Relaxed structures: TiNbNi

One point defect at a time was put into TiNbNi: Ni vacancy; Nb vacancy. The perfect cell has 24 atoms. Its lattice was held, and the atoms relaxed.

TiNbNi (Ima2), relaxed in PBEsol:
{"group": "Ima2", "cell": {"a": 4.808, "b": 6.06, "c": 6.065}, "sites": [["Nb", "4b", 0.25, 0.6551, 0.184], ["Ni", "4a", 0, 0, 0.3378], ["Ti", "4b", 0.25, 0.1596, 0.9998]]}

A neutral Ni vacancy in TiNbNi (Ima2), 24-atom cell, relaxed in r2SCAN:
23
Lattice="-4.8577 -6.0951 0 -4.8577 6.0951 0 -4.8577 0 -6.1" pbc="T T T"
Ti -13.362 -0.973 -6.075
Ti -6.069 0.973 -6.075
Ni -7.287 3.048 -5.157
Ni -9.715 -3.043 -5.119
Ni -7.287 -3.048 -5.097
Ni -9.715 3.043 -5.119
Nb -10.914 -0.953 -4.188
Nb -8.516 0.953 -4.188
Nb -8.523 -5.161 -4.107
Nb -6.05 -0.934 -4.107
Ti -6.062 -3.996 -3.053
Ti -8.511 -2.099 -3.053
Ti -6.09 2.069 -3.066
Ti -8.483 4.027 -3.066
Ni -9.715 0 -2.053
Ni -7.309 0.001 -2.061
Ni -2.407 -0.001 -2.061
Nb -6.062 -2.042 -1.145
Nb -3.654 2.042 -1.145
Nb -8.511 2.118 -1.118
Nb -6.062 3.977 -1.118
Ti -3.615 -0.975 -0.01
Ti -6.1 0.975 -0.01

A neutral Ni vacancy in TiNbNi (Ima2), 24-atom cell, relaxed in PBEsol:
23
Lattice="-4.8078 -6.0596 0 -4.8078 6.0596 0 -4.8078 0 -6.0652" pbc="T T T"
Ti -13.228 -0.966 -6.038
Ti -6.003 0.966 -6.038
Ni -9.616 -3.025 -5.089
Ni -7.212 -3.03 -5.069
Ni -9.616 3.025 -5.089
Ni -7.212 3.03 -5.124
Nb -10.803 -0.944 -4.168
Nb -8.428 0.944 -4.168
Nb -8.443 -5.135 -4.082
Nb -5.98 -0.924 -4.082
Ti -5.999 -3.972 -3.033
Ti -8.424 -2.088 -3.033
Ti -6.02 2.048 -3.042
Ti -8.404 4.012 -3.042
Ni -7.231 0.001 -2.05
Ni -2.385 -0.001 -2.05
Ni -9.616 0 -2.044
Nb -5.995 -2.032 -1.139
Nb -3.621 2.032 -1.139
Nb -8.423 2.111 -1.114
Nb -6 3.949 -1.114
Ti -3.586 -0.963 -0.017
Ti -6.03 0.963 -0.017

A neutral Nb vacancy in TiNbNi (Ima2), 24-atom cell, relaxed in r2SCAN:
23
Lattice="-4.8577 -6.0951 0 -4.8577 6.0951 0 -4.8577 0 -6.1" pbc="T T T"
Ni -9.697 -3.218 -5.157
Ni -7.305 -3.218 -5.157
Ti -13.359 -0.085 -5.233
Ni -9.694 3.107 -5.107
Ni -7.308 3.107 -5.107
Nb -10.782 -1.008 -4.199
Nb -6.22 -1.008 -4.199
Nb -8.501 0.921 -4.2
Ti -6.166 -4.122 -3.154
Ti -5.979 1.973 -3.154
Ti -8.501 -2.045 -3.146
Ti -8.501 3.965 -3.037
Ni -4.832 -0.059 -2.222
Ni -2.455 -0.059 -2.222
Ni -9.699 -0.008 -2.001
Ni -7.303 -0.008 -2.001
Nb -8.501 2.092 -1.175
Nb -6.185 -2.072 -1.092
Nb -3.643 2.02 -1.111
Nb -5.959 4.023 -1.092
Ti -3.643 -1.052 -0.065
Ti -5.912 0.952 -0.076
Ti -1.374 0.952 -0.076

A neutral Nb vacancy in TiNbNi (Ima2), 24-atom cell, relaxed in PBEsol:
23
Lattice="-4.8078 -6.0596 0 -4.8078 6.0596 0 -4.8078 0 -6.0652" pbc="T T T"
Ti -13.222 -0.142 -5.256
Ni -9.598 -3.198 -5.124
Ni -7.229 -3.198 -5.124
Ni -9.598 3.088 -5.078
Ni -7.23 3.088 -5.078
Nb -10.672 -1.002 -4.173
Nb -6.156 -1.002 -4.173
Nb -8.414 0.92 -4.173
Ti -6.099 -4.088 -3.123
Ti -8.414 -2.028 -3.112
Ti -5.921 1.972 -3.123
Ti -8.414 3.935 -3.013
Ni -4.784 -0.055 -2.206
Ni -2.428 -0.055 -2.206
Ni -9.603 -0.005 -1.989
Ni -7.224 -0.005 -1.989
Nb -8.414 2.093 -1.177
Nb -6.113 -2.068 -1.092
Nb -3.606 2.021 -1.104
Nb -5.907 3.992 -1.092
Ti -3.606 -1.045 -0.064
Ti -5.856 0.95 -0.074
Ti -1.356 0.95 -0.074
